Relaxed structures: CoNiCu2

The amount of Zn in CoNiCu2 was varied, by putting it in place of one Co atom in cells of 32 and 16 atoms. In each cell the atoms and the lattice relaxed.

CoNiCu2 (P-6m2), spin-polarized, relaxed in r2SCAN:
{"group": "P-6m2", "cell": {"a": 2.475, "c": 16.7}, "sites": [["Co", "2i", "2/3", "1/3", 0.127], ["Cu", "1a", 0, 0, 0], ["Cu", "1b", 0, 0, 0.5], ["Cu", "2g", 0, 0, 0.2536], ["Ni", "2i", "2/3", "1/3", 0.3769]]}

Zn substituting for Co in CoNiCu2 (P-6m2), 12.5% Zn, spin-polarized, relaxed in r2SCAN:
{"group": "P3m1", "cell": {"a": 4.962, "c": 16.702}, "sites": [["Co", "1a", 0, 0, 0.127], ["Co", "3d", 0.0027, 0.5013, 0.8727], ["Co", "3d", 0.5003, 0.0006, 0.1275], ["Cu", "1c", "2/3", "1/3", 0.2539], ["Cu", "1c", "2/3", "1/3", 0.4997], ["Cu", "1c", "2/3", "1/3", 0.7463], ["Cu", "1c", "2/3", "1/3", 0.9996], ["Cu", "3d", 0.1667, 0.3333, 0.2538], ["Cu", "3d", 0.1667, 0.3334, 0.5], ["Cu", "3d", 0.1674, 0.3348, 0.7458], ["Cu", "3d", 0.1677, 0.3353, 0.0006], ["Ni", "1a", 0, 0, 0.377], ["Ni", "1a", 0, 0, 0.6232], ["Ni", "3d", 0.0001, 0.5, 0.3769], ["Ni", "3d", 0.5002, 0.0003, 0.6228], ["Zn", "1a", 0, 0, 0.8732]]}

Zn substituting for Co in CoNiCu2 (P-6m2), 12.5% Zn, spin-polarized, relaxed in PBEsol:
{"group": "P3m1", "cell": {"a": 4.938, "c": 16.529}, "sites": [["Co", "1a", 0, 0, 0.1265], ["Co", "3d", 0.0005, 0.5003, 0.874], ["Co", "3d", 0.5004, 0.0008, 0.1267], ["Cu", "1c", "2/3", "1/3", 0.2523], ["Cu", "1c", "2/3", "1/3", 0.4995], ["Cu", "1c", "2/3", "1/3", 0.7481], ["Cu", "1c", "2/3", "1/3", 0.9999], ["Cu", "3d", 0.1667, 0.3335, 0.252], ["Cu", "3d", 0.1667, 0.3335, 0.4998], ["Cu", "3d", 0.1676, 0.3352, 0.7469], ["Cu", "3d", 0.1676, 0.3353, 0.0014], ["Ni", "1a", 0, 0, 0.376], ["Ni", "1a", 0, 0, 0.6237], ["Ni", "3d", 0.0001, 0.5, 0.3759], ["Ni", "3d", 0.5003, 0.0006, 0.6234], ["Zn", "1a", 0, 0, 0.8739]]}

Zn substituting for Co in CoNiCu2 (P-6m2), 25% Zn, spin-polarized, relaxed in r2SCAN:
16
Lattice="2.4894 0 0 -1.2447 2.1559 0 0 0 33.4093" pbc="T T T"
Co 1.245 0.719 2.113
Cu 0 0 4.22
Ni 1.245 0.719 6.271
Cu 0 0 8.32
Ni 1.245 0.719 10.372
Cu 0 0 12.412
Zn 1.245 0.719 14.586
Cu 0 0 16.762
Co 1.245 0.719 18.866
Cu 0 0 20.974
Ni 1.245 0.719 23.024
Cu 0 0 25.074
Ni 1.245 0.719 27.124
Cu 0 0 29.176
Co 1.245 0.719 31.283
Cu 0 0 33.403

Zn substituting for Co in CoNiCu2 (P-6m2), 25% Zn, spin-polarized, relaxed in PBEsol:
16
Lattice="2.4798 0 0 -1.2399 2.1475 0 0 0 33.0555" pbc="T T T"
Co 1.24 0.716 2.06
Cu 0 0 4.129
Ni 1.24 0.716 6.17
Cu 0 0 8.211
Ni 1.24 0.716 10.253
Cu 0 0 12.286
Zn 1.24 0.716 14.444
Cu 0 0 16.61
Co 1.24 0.716 18.674
Cu 0 0 20.743
Ni 1.24 0.716 22.783
Cu 0 0 24.823
Ni 1.24 0.716 26.864
Cu 0 0 28.905
Co 1.24 0.716 30.974
Cu 0 0 33.044

Zn substituting for Co in CoNiCu2 (P-6m2), 25% Zn, spin-polarized, relaxed in HSE06 (doubtful):
16
Lattice="2.527 0 0 -1.2635 2.1885 0 0 0 34.436" pbc="T T T"
Cu 0 0 0.001
Co 1.264 0.729 2.172
Cu 0 0 4.327
Ni 1.264 0.729 6.452
Cu 0 0 8.581
Ni 1.264 0.729 10.702
Cu 0 0 12.826
Zn 1.264 0.729 15.046
Cu 0 0 17.269
Co 1.264 0.729 19.416
Cu 0 0 21.575
Ni 1.264 0.729 23.699
Cu 0 0 25.842
Ni 1.264 0.729 27.987
Cu 0 0 30.11
Co 1.264 0.729 32.265
